Relaxed structures: Ca2SiO4

In Ca2SiO4, every Ca atom was replaced by Mg, Zn or Cd. Each began in the structure of Ca2SiO4, and the atoms and the lattice relaxed within its symmetry.

Ca2SiO4 (I4/mmm), relaxed in PBE (VASP):
{"group": "I4/mmm", "cell": {"a": 3.611, "c": 11.722}, "sites": [["Ca", "4e", 0, 0, 0.3538], ["O", "4c", 0, 0.5, 0], ["O", "4e", 0, 0, 0.1554], ["Si", "2a", 0, 0, 0]]}

Mg2SiO4 (I4/mmm), unstable to distortion according to a learned potential, relaxed in PBE (VASP):
{"group": "I4/mmm", "cell": {"a": 3.498, "c": 10.717}, "sites": [["Mg", "4e", 0, 0, 0.3497], ["O", "4c", 0, 0.5, 0], ["O", "4e", 0, 0, 0.1672], ["Si", "2a", 0, 0, 0]]}

Cd2SiO4 (I4/mmm), unstable to distortion according to a learned potential, relaxed in PBE (VASP):
{"group": "I4/mmm", "cell": {"a": 3.558, "c": 12.029}, "sites": [["Cd", "4e", 0, 0, 0.3473], ["O", "4c", 0, 0.5, 0], ["O", "4e", 0, 0, 0.1553], ["Si", "2a", 0, 0, 0]]}

Cd2SiO4 (I4/mmm), held on the lattice of Ca2SiO4, relaxed in PBE (VASP):
{"group": "I4/mmm", "cell": {"a": 3.611, "c": 11.722}, "sites": [["Cd", "4e", 0, 0, 0.3486], ["O", "4c", 0, 0.5, 0], ["O", "4e", 0, 0, 0.1559], ["Si", "2a", 0, 0, 0]]}
